Relaxed structures: InGa4AlN6

In InGa4AlN6, one N atom in 24 (site 5 of 6) was replaced by C, O or P. All runs used one cell of 48 atoms, in which the atoms and the lattice relaxed.

C substituting for N (site 5 of 6) in InGa4AlN6 (P3m1), 1 in 24, spin-polarized, relaxed in PBE (Quantum ESPRESSO):
{"group": "P3m1", "cell": {"a": 6.517, "c": 16.09}, "sites": [["Al", "1a", 0, 0, 0.8409], ["Al", "3d", 0.5005, 0.0011, 0.8431], ["C", "1a", 0, 0, 0.9622], ["Ga", "1a", 0, 0, 0.1652], ["Ga", "1a", 0, 0, 0.4908], ["Ga", "1b", "1/3", "2/3", 0.0025], ["Ga", "1b", "1/3", "2/3", 0.3288], ["Ga", "3d", 0.0003, 0.5001, 0.1665], ["Ga", "3d", 0.0003, 0.5002, 0.4907], ["Ga", "3d", 0.3318, 0.1659, 0.0042], ["Ga", "3d", 0.333, 0.1665, 0.3283], ["In", "1b", "1/3", "2/3", 0.6709], ["In", "3d", 0.3343, 0.1671, 0.6697], ["N", "1a", 0, 0, 0.2888], ["N", "1a", 0, 0, 0.6122], ["N", "1b", "1/3", "2/3", 0.126], ["N", "1b", "1/3", "2/3", 0.4516], ["N", "1b", "1/3", "2/3", 0.808], ["N", "3d", 0.0005, 0.5003, 0.2895], ["N", "3d", 0.0011, 0.5006, 0.6119], ["N", "3d", 0.3333, 0.1666, 0.4515], ["N", "3d", 0.3356, 0.1678, 0.8057], ["N", "3d", 0.3359, 0.168, 0.1276], ["N", "3d", 0.5004, 0.0007, 0.962]]}

O substituting for N (site 5 of 6) in InGa4AlN6 (P3m1), 1 in 24, relaxed in PBE (Quantum ESPRESSO):
{"group": "P3m1", "cell": {"a": 6.531, "c": 16.074}, "sites": [["Al", "1a", 0, 0, 0.8403], ["Al", "3d", 0.001, 0.5005, 0.8424], ["Ga", "1a", 0, 0, 0.1659], ["Ga", "1a", 0, 0, 0.4914], ["Ga", "1b", "1/3", "2/3", 0.0035], ["Ga", "1b", "1/3", "2/3", 0.329], ["Ga", "3d", 0.0011, 0.5005, 0.1664], ["Ga", "3d", 0.3333, 0.1666, 0.3289], ["Ga", "3d", 0.3454, 0.1727, 0.0035], ["Ga", "3d", 0.5, 0, 0.4913], ["In", "1b", "1/3", "2/3", 0.6695], ["In", "3d", 0.3336, 0.1668, 0.6696], ["N", "1a", 0, 0, 0.2878], ["N", "1a", 0, 0, 0.6126], ["N", "1b", "1/3", "2/3", 0.1258], ["N", "1b", "1/3", "2/3", 0.4512], ["N", "1b", "1/3", "2/3", 0.8095], ["N", "3d", 0, 0.5, 0.6124], ["N", "3d", 0.0014, 0.5007, 0.9621], ["N", "3d", 0.3324, 0.1662, 0.8106], ["N", "3d", 0.3326, 0.1663, 0.1248], ["N", "3d", 0.3332, 0.1666, 0.4511], ["N", "3d", 0.5, 0.0001, 0.2883], ["O", "1a", 0, 0, 0.9593]]}

P substituting for N (site 5 of 6) in InGa4AlN6 (P3m1), 1 in 24, relaxed in PBE (Quantum ESPRESSO):
{"group": "P3m1", "cell": {"a": 6.577, "c": 16.171}, "sites": [["Al", "1a", 0, 0, 0.8233], ["Al", "3d", 0.5009, 0.0018, 0.8419], ["Ga", "1a", 0, 0, 0.1657], ["Ga", "1a", 0, 0, 0.4911], ["Ga", "1b", "1/3", "2/3", 0.0029], ["Ga", "1b", "1/3", "2/3", 0.3305], ["Ga", "3d", 0.0012, 0.5006, 0.4903], ["Ga", "3d", 0.0019, 0.501, 0.17], ["Ga", "3d", 0.3322, 0.1661, 0.3296], ["Ga", "3d", 0.3624, 0.1812, 0.0093], ["In", "1b", "1/3", "2/3", 0.6699], ["In", "3d", 0.3374, 0.1687, 0.6651], ["N", "1a", 0, 0, 0.2891], ["N", "1a", 0, 0, 0.6123], ["N", "1b", "1/3", "2/3", 0.1271], ["N", "1b", "1/3", "2/3", 0.4519], ["N", "1b", "1/3", "2/3", 0.8085], ["N", "3d", 0.0012, 0.5006, 0.2917], ["N", "3d", 0.0042, 0.5021, 0.6107], ["N", "3d", 0.3329, 0.1664, 0.452], ["N", "3d", 0.3383, 0.1691, 0.8016], ["N", "3d", 0.3399, 0.1699, 0.1313], ["N", "3d", 0.5009, 0.0019, 0.9617], ["P", "1a", 0, 0, 0.9617]]}
